Crystal record: La4YAu5 (P4/mmm)

The starting structure is a calculated one from the Alexandria database (agm006113666).

How was it computed?
We optimised the atoms and lattice with plane-wave r2SCAN in our DFT code, keeping the symmetry. We then ran the hybrid HSE06 (our DFT code) on the result. For comparison we relaxed it with PBEsol (our DFT code) and the machine-learned potential SevenNet-0.

Computing times, on virtual CPUs of a shared AMD EPYC server
Method | k-points | One run
r2SCAN (our DFT code) | 9×9×2 | 68 s on 1 CPU
r2SCAN (VASP) | 9×9×2 | not given
PBEsol (our DFT code) | 9×9×2 | 42 s on 1 CPU
r2SCAN+SOC (our DFT code) | 9×9×2 | 79 s on 2 CPUs
HSE06 (our DFT code) | 9×9×2 | 43 s on 8 CPUs
SevenNet-0 | n/a | under 1 s on 1 CPU
One run is the wall time to compute the 10-atom cell from scratch, at fixed geometry with those k-points, plus any analysis of its bands, orbitals and charges, which differs between methods.

HSE06 tends to make a metal's bands too wide and its moments too large, so a GGA is often nearer to measurement. The density of states is a broadened average over interpolated bands, and can be 20% or more from the value at the Fermi level itself.

Where are the atoms?
data_La4YAu5
_symmetry_space_group_name_H-M 'P4/mmm'
_symmetry_Int_Tables_number 123
_cell_length_a 3.724
_cell_length_b 3.724
_cell_length_c 18.774
_cell_angle_alpha 90
_cell_angle_beta 90
_cell_angle_gamma 90
loop_
_atom_site_label
_atom_site_fract_x
_atom_site_fract_y
_atom_site_fract_z
Y1 0 0 0
La1 0 0 0.1944
La2 0 0 0.3982
Au1 0.5 0.5 0.5
Au2 0.5 0.5 0.087
Au3 0.5 0.5 0.2968

What is known of its stability?
At 0 K, PBEsol finds no imaginary vibration at the zone centre.

What does the calculation predict?
Property | r2SCAN | HSE06 | PBEsol | SevenNet-0
Formation energy (eV/atom) | −0.858 | n/a | −0.761 | −0.812
Volume per atom (Å³) | 26.04 | n/a | 24.98 | 26.30
Bulk modulus (GPa) | n/a | n/a | 79 | 68
Density of states at E_F (states/eV per atom) | 0.75 | 0.56 | 0.89 | n/a
Highest phonon at Γ (cm⁻¹) | n/a | n/a | 146 | 112

It has no band gap in r2SCAN. It has none in HSE06 either.